Orthorhombic GeSi9 from first principles

The starting structure is that of Si (Fd-3m), with 1/10 of the Si replaced by Ge in one ordered arrangement.

We optimised the atoms and lattice with plane-wave PBEsol in VASP, keeping the symmetry. We then ran the hybrid PBE0@PBE (GPAW) and GLLB-SC (GPAW) on the result. For comparison we relaxed it with the machine-learned potential PET-OMAD-S.

Computing times, on virtual CPUs of a shared server
Method | k-points | One run
PBEsol (VASP) | 8×8×8 | not given
GLLB-SC (GPAW) | 8×8×8 | 15 min on 2 CPUs
PBE0@PBE (GPAW) | 4×4×4 | 15 min on 2 CPUs
PET-OMAD-S | n/a | under 1 s on 1 CPU
One run is the wall time to compute the 10-atom cell from scratch, at fixed geometry with those k-points, plus any analysis of its bands, orbitals and charges, which differs between methods.

The PBE0@PBE k-mesh misses a band edge, which was reached by a step of 0.24 eV along the PBEsol bands.

The crystal is orthorhombic (Imm2). Its primitive cell in POSCAR format:
GeSi9
1.0
3.8591 0 0
0 0 5.4544
1.9295 -9.6434 2.7272
Si Ge
9 1
Direct
0.3982 0.1504 0.2035
0.8993 0.399 0.2015
0.8 0.5519 0.3999
0.2992 0.7996 0.4015
0.2 0.9518 0.6001
0.7008 0.2011 0.5985
0.6018 0.3539 0.7965
0.1007 0.6005 0.7985
0 0.7423 0
0.5 0.9996 0

Property | Method and value
Band gap (eV) | PBEsol gives 0.40, PBE0@PBE gives 1.65, GLLB-SC gives 0.93
Formation energy (eV/atom) | PBEsol gives 0.003, PET-OMAD-S gives 0.002
Volume per atom (Å³) | PBEsol gives 20.30, PET-OMAD-S gives 20.26
Bulk modulus (GPa) | PET-OMAD-S gives 86
Harmonic-mean hole mass (m_e) | PBEsol gives 0.21

In PBEsol the gap is indirect; the valence edge is mainly Si p; the conduction edge is mainly Si p and Si s. The tight-binding model GFN1-xTB disagrees on the volume per atom, giving 22.20 Å³.

At 0 K, PET-OMAD-S finds no imaginary vibration in a supercell of 80 atoms.